Relaxed structures: Li3In

In Li3In, one Li atom in 24 (next to 8 Li) was replaced by Mn, Ag or Cd. All runs used one cell of 32 atoms, in which the atoms and the lattice relaxed.

Mn substituting for Li (next to 8 Li) in Li3In (Fm-3m), 1 in 24, spin-polarized, relaxed in PBEsol (GPAW):
{"group": "Fm-3m", "cell": {"a": 13.074}, "sites": [["In", "8c", 0.25, 0.25, 0.25], ["In", "24e", 0, 0, 0.2407], ["Li", "4b", 0, 0, 0.5], ["Li", "24d", 0, 0.25, 0.25], ["Li", "32f", 0.1235, 0.1235, 0.3765], ["Li", "32f", 0.1255, 0.1255, 0.1255], ["Mn", "4a", 0, 0, 0]]}

Ag substituting for Li (next to 8 Li) in Li3In (Fm-3m), 1 in 24, relaxed in PBEsol (GPAW):
{"group": "Fm-3m", "cell": {"a": 13.114}, "sites": [["Ag", "4a", 0, 0, 0], ["In", "8c", 0.25, 0.25, 0.25], ["In", "24e", 0, 0, 0.249], ["Li", "4b", 0, 0, 0.5], ["Li", "24d", 0, 0.25, 0.25], ["Li", "32f", 0.1227, 0.1227, 0.1227], ["Li", "32f", 0.1253, 0.1253, 0.3747]]}

Cd substituting for Li (next to 8 Li) in Li3In (Fm-3m), 1 in 24, relaxed in PBEsol (GPAW):
{"group": "Fm-3m", "cell": {"a": 13.155}, "sites": [["Cd", "4a", 0, 0, 0], ["In", "8c", 0.25, 0.25, 0.25], ["In", "24e", 0, 0, 0.2506], ["Li", "4b", 0, 0, 0.5], ["Li", "24d", 0, 0.25, 0.25], ["Li", "32f", 0.1243, 0.1243, 0.1243], ["Li", "32f", 0.1255, 0.1255, 0.3745]]}
